Relaxed structures: CoPtNi3Al3

One point defect at a time was put into CoPtNi3Al3: Al vacancy (site 1 of 3); Co vacancy; Ni-on-Co antisite. The perfect cell has 32 atoms. Its lattice was held, and the atoms relaxed.

CoPtNi3Al3 (P4mm), relaxed in r2SCAN+rVV10:
{"group": "P4mm", "cell": {"a": 2.825, "c": 11.802}, "sites": [["Al", "1b", 0.5, 0.5, 0.1315], ["Al", "1b", 0.5, 0.5, 0.373], ["Al", "1b", 0.5, 0.5, 0.6203], ["Co", "1a", 0, 0, 0.2546], ["Ni", "1a", 0, 0, 0.0182], ["Ni", "1a", 0, 0, 0.4947], ["Ni", "1a", 0, 0, 0.7327], ["Pt", "1b", 0.5, 0.5, 0.875]]}

A neutral Al vacancy (site 1 of 3) in CoPtNi3Al3 (P4mm), 32-atom cell, relaxed in r2SCAN:
{"group": "I4mm", "cell": {"a": 5.665, "c": 23.658}, "sites": [["Al", "2a", 0, 0, 0.0602], ["Al", "2a", 0, 0, 0.1887], ["Al", "2a", 0, 0, 0.5616], ["Al", "2a", 0, 0, 0.6786], ["Al", "2a", 0, 0, 0.9336], ["Al", "4b", 0, 0.5, 0.0621], ["Al", "4b", 0, 0.5, 0.1843], ["Al", "4b", 0, 0.5, 0.4397], ["Co", "8c", 0.2467, 0.2467, 0.1217], ["Ni", "8c", 0.2185, 0.2185, 0.3867], ["Ni", "8c", 0.2309, 0.2309, 0.7425], ["Ni", "8c", 0.2487, 0.2487, 0.5003], ["Pt", "2a", 0, 0, 0.3055], ["Pt", "2a", 0, 0, 0.8243], ["Pt", "4b", 0, 0.5, 0.3153]]}

A neutral Al vacancy (site 1 of 3) in CoPtNi3Al3 (P4mm), 32-atom cell, relaxed in PBEsol:
{"group": "I4mm", "cell": {"a": 5.658, "c": 23.61}, "sites": [["Al", "2a", 0, 0, 0.0599], ["Al", "2a", 0, 0, 0.1894], ["Al", "2a", 0, 0, 0.5617], ["Al", "2a", 0, 0, 0.6782], ["Al", "2a", 0, 0, 0.9335], ["Al", "4b", 0, 0.5, 0.0622], ["Al", "4b", 0, 0.5, 0.1846], ["Al", "4b", 0, 0.5, 0.4393], ["Co", "8c", 0.2459, 0.2459, 0.1219], ["Ni", "8c", 0.2181, 0.2181, 0.3861], ["Ni", "8c", 0.229, 0.229, 0.7434], ["Ni", "8c", 0.248, 0.248, 0.4998], ["Pt", "2a", 0, 0, 0.305], ["Pt", "2a", 0, 0, 0.8247], ["Pt", "4b", 0, 0.5, 0.3153]]}

A neutral Al vacancy (site 1 of 3) in CoPtNi3Al3 (P4mm), 32-atom cell, relaxed in r2SCAN+rVV10:
{"group": "I4mm", "cell": {"a": 5.649, "c": 23.603}, "sites": [["Al", "2a", 0, 0, 0.0601], ["Al", "2a", 0, 0, 0.1888], ["Al", "2a", 0, 0, 0.5616], ["Al", "2a", 0, 0, 0.6786], ["Al", "2a", 0, 0, 0.9336], ["Al", "4b", 0, 0.5, 0.062], ["Al", "4b", 0, 0.5, 0.1844], ["Al", "4b", 0, 0.5, 0.4396], ["Co", "8c", 0.2466, 0.2466, 0.1217], ["Ni", "8c", 0.2183, 0.2183, 0.3866], ["Ni", "8c", 0.2307, 0.2307, 0.7427], ["Ni", "8c", 0.2483, 0.2483, 0.5001], ["Pt", "2a", 0, 0, 0.3054], ["Pt", "2a", 0, 0, 0.8244], ["Pt", "4b", 0, 0.5, 0.3153]]}

A neutral Co vacancy in CoPtNi3Al3 (P4mm), 32-atom cell, relaxed in r2SCAN:
{"group": "I4mm", "cell": {"a": 5.665, "c": 23.658}, "sites": [["Al", "8c", 0.2441, 0.2441, 0.3148], ["Al", "8c", 0.2459, 0.2459, 0.4327], ["Al", "8c", 0.2486, 0.2486, 0.6904], ["Co", "2a", 0, 0, 0.8722], ["Co", "4b", 0, 0.5, 0.3724], ["Ni", "2a", 0, 0, 0.1345], ["Ni", "2a", 0, 0, 0.2496], ["Ni", "2a", 0, 0, 0.4939], ["Ni", "2a", 0, 0, 0.6334], ["Ni", "2a", 0, 0, 0.7541], ["Ni", "2a", 0, 0, 0.9889], ["Ni", "4b", 0, 0.5, 0.1342], ["Ni", "4b", 0, 0.5, 0.2541], ["Ni", "4b", 0, 0.5, 0.4893], ["Pt", "8c", 0.2481, 0.2481, 0.0623]]}

A neutral Co vacancy in CoPtNi3Al3 (P4mm), 32-atom cell, relaxed in PBEsol:
{"group": "I4mm", "cell": {"a": 5.658, "c": 23.61}, "sites": [["Al", "8c", 0.2441, 0.2441, 0.3149], ["Al", "8c", 0.2458, 0.2458, 0.4329], ["Al", "8c", 0.2485, 0.2485, 0.6901], ["Co", "2a", 0, 0, 0.8724], ["Co", "4b", 0, 0.5, 0.3727], ["Ni", "2a", 0, 0, 0.1341], ["Ni", "2a", 0, 0, 0.2495], ["Ni", "2a", 0, 0, 0.4943], ["Ni", "2a", 0, 0, 0.6327], ["Ni", "2a", 0, 0, 0.7538], ["Ni", "2a", 0, 0, 0.9895], ["Ni", "4b", 0, 0.5, 0.1337], ["Ni", "4b", 0, 0.5, 0.2539], ["Ni", "4b", 0, 0.5, 0.4899], ["Pt", "8c", 0.248, 0.248, 0.0623]]}

A neutral Co vacancy in CoPtNi3Al3 (P4mm), 32-atom cell, relaxed in r2SCAN+rVV10:
{"group": "I4mm", "cell": {"a": 5.649, "c": 23.603}, "sites": [["Al", "8c", 0.2439, 0.2439, 0.3148], ["Al", "8c", 0.2458, 0.2458, 0.4327], ["Al", "8c", 0.2485, 0.2485, 0.6903], ["Co", "2a", 0, 0, 0.8722], ["Co", "4b", 0, 0.5, 0.3725], ["Ni", "2a", 0, 0, 0.1344], ["Ni", "2a", 0, 0, 0.2495], ["Ni", "2a", 0, 0, 0.4941], ["Ni", "2a", 0, 0, 0.6332], ["Ni", "2a", 0, 0, 0.7541], ["Ni", "2a", 0, 0, 0.989], ["Ni", "4b", 0, 0.5, 0.1341], ["Ni", "4b", 0, 0.5, 0.2541], ["Ni", "4b", 0, 0.5, 0.4895], ["Pt", "8c", 0.248, 0.248, 0.0623]]}

A neutral Ni-on-Co antisite in CoPtNi3Al3 (P4mm), 32-atom cell, relaxed in r2SCAN:
{"group": "I4mm", "cell": {"a": 5.665, "c": 23.658}, "sites": [["Al", "8c", 0.2489, 0.2489, 0.9345], ["Al", "8c", 0.2495, 0.2495, 0.8131], ["Al", "8c", 0.2496, 0.2496, 0.1899], ["Co", "2a", 0, 0, 0.8726], ["Co", "4b", 0, 0.5, 0.3727], ["Ni", "2a", 0, 0, 0.1332], ["Ni", "2a", 0, 0, 0.2521], ["Ni", "2a", 0, 0, 0.3732], ["Ni", "2a", 0, 0, 0.4912], ["Ni", "2a", 0, 0, 0.634], ["Ni", "2a", 0, 0, 0.7522], ["Ni", "2a", 0, 0, 0.9912], ["Ni", "4b", 0, 0.5, 0.1338], ["Ni", "4b", 0, 0.5, 0.2529], ["Ni", "4b", 0, 0.5, 0.4906], ["Pt", "8c", 0.2498, 0.2498, 0.5625]]}

A neutral Ni-on-Co antisite in CoPtNi3Al3 (P4mm), 32-atom cell, relaxed in PBEsol:
{"group": "I4mm", "cell": {"a": 5.658, "c": 23.61}, "sites": [["Al", "8c", 0.2487, 0.2487, 0.9347], ["Al", "8c", 0.2493, 0.2493, 0.8133], ["Al", "8c", 0.2495, 0.2495, 0.1896], ["Co", "2a", 0, 0, 0.8728], ["Co", "4b", 0, 0.5, 0.3728], ["Ni", "2a", 0, 0, 0.1327], ["Ni", "2a", 0, 0, 0.2521], ["Ni", "2a", 0, 0, 0.3734], ["Ni", "2a", 0, 0, 0.4915], ["Ni", "2a", 0, 0, 0.6335], ["Ni", "2a", 0, 0, 0.7519], ["Ni", "2a", 0, 0, 0.9919], ["Ni", "4b", 0, 0.5, 0.1333], ["Ni", "4b", 0, 0.5, 0.2526], ["Ni", "4b", 0, 0.5, 0.4912], ["Pt", "8c", 0.2496, 0.2496, 0.5625]]}

A neutral Ni-on-Co antisite in CoPtNi3Al3 (P4mm), 32-atom cell, relaxed in r2SCAN+rVV10:
{"group": "I4mm", "cell": {"a": 5.649, "c": 23.603}, "sites": [["Al", "8c", 0.2489, 0.2489, 0.9346], ["Al", "8c", 0.2495, 0.2495, 0.8131], ["Al", "8c", 0.2496, 0.2496, 0.1898], ["Co", "2a", 0, 0, 0.8727], ["Co", "4b", 0, 0.5, 0.3727], ["Ni", "2a", 0, 0, 0.1331], ["Ni", "2a", 0, 0, 0.252], ["Ni", "2a", 0, 0, 0.3733], ["Ni", "2a", 0, 0, 0.4914], ["Ni", "2a", 0, 0, 0.6338], ["Ni", "2a", 0, 0, 0.7522], ["Ni", "2a", 0, 0, 0.9914], ["Ni", "4b", 0, 0.5, 0.1337], ["Ni", "4b", 0, 0.5, 0.2528], ["Ni", "4b", 0, 0.5, 0.4908], ["Pt", "8c", 0.2498, 0.2498, 0.5625]]}
